Tetragonal NiCu2Al from first principles

The starting structure is a calculated one from the Alexandria database (agm002197319).

Method
Our DFT code relaxed the cell in r2SCAN, with our DFT code's soft PAW datasets, plane waves to 500 eV, Gaussian smearing of 0.1 eV. A copy was also relaxed with PBEsol (our DFT code).

Computing times, on virtual CPUs of a shared AMD EPYC server
Method | k-points | One run
r2SCAN (our DFT code) | 10×10×10 | 26 s on 1 CPU
PBEsol (our DFT code) | 10×10×10 | 24 s on 1 CPU
TM (VASP) | 10×10×10 | not given
r2SCAN+rVV10 (our DFT code) | 10×10×10 | 18 s on 1 CPU
HSE06 (our DFT code) | 8×8×8 | 46 s on 2 CPUs
HISS (our DFT code) | 8×8×8 | 45 s on 2 CPUs
RPA@r2SCAN (VASP) | n/a | not given
PBEsol+DMFT (w2dynamics) | 18×18×18 | not given
One run is the wall time to compute the 4-atom cell from scratch, at fixed geometry with those k-points, plus any analysis of its bands, orbitals and charges, which differs between methods. The RPA's time for a cell covers about twenty starts of its program, on the primitive cell and several k-meshes, which count as one run. DMFT's k-points and times are for primitive cells, which can have fewer atoms, and one run covers its bands and all the iterations of its loop.

The properties listed below are for a state with no moment on Ni. The plasma energy is the unscreened one, from the bands' slopes on the Fermi surface, which was sampled on a fine grid of its own, and not on the k-mesh. It is not the plasmon's energy, which is shifted by transitions between bands. Among metals that have been measured, Drude fits to optical data mostly come within 10% of such values for simple and noble metals. They are up to about 40% lower for transition metals and their compounds, and lower still for strongly correlated ones. The mean over directions is a root mean square. The resistivity is only the part that phonons cause in a perfect, ordered crystal, by the Boltzmann equation with harmonic phonons and no thermal expansion. In tests, half of 74 compounds measured 1.1 to 2 times r2SCAN's value, or 1.2 to 2.1 times PBEsol's, in part from their defects. A quarter measured more, carbides often several times as much, and a few about a third less than was computed. The mean over directions is the inverse of the mean conductivity, and is near a polycrystal's value.

Structure
The crystal is tetragonal (P4/mmm). Its primitive cell in extended XYZ format, in Å:
4
Lattice="3.5391 0 0 0 3.5391 0 0 0 3.7115" pbc="T T T"
Al 1.77 1.77 0
Ni 0 0 0
Cu 0 1.77 1.856
Cu 1.77 0 1.856

Properties
Method | Formation energy (eV/atom) | Volume per atom (Å³) | Resistivity from phonons at 300 K (mean over directions), in μΩ cm | Drude plasma energy (mean over directions), in eV
r2SCAN | −0.287 | 11.62 | 6.96 | 6.53
PBEsol | −0.302 | 11.54 | 6.85 | 6.44

It has no band gap in r2SCAN. It has none in HSE06 or HISS either. The force field EAM disagrees on the volume per atom, giving 12.94 Å³. Dynamical mean-field theory (PBEsol+DMFT in w2dynamics; U = 8.5 eV and J = 0.93 eV on Ni d) describes the paramagnet at 600 K. Such results depend on U and J. The paramagnet is a Fermi liquid. It has a mass enhancement of 1.2 and no large unscreened d moment.

Stability
At 0 K, r2SCAN finds no imaginary vibration in a supercell of 256 atoms. The RPA's numerical error is about 5 meV per atom in a crystal with a clear gap and 15 in one without, or at times three times that, so it doesn't resolve smaller differences. Its formation energies count from magnetic elements whose own energies can be 0.1 to 0.2 eV per atom off. In RPA@r2SCAN (VASP), at the r2SCAN geometry, this crystal's formation energy from the elements is −0.257 eV/atom.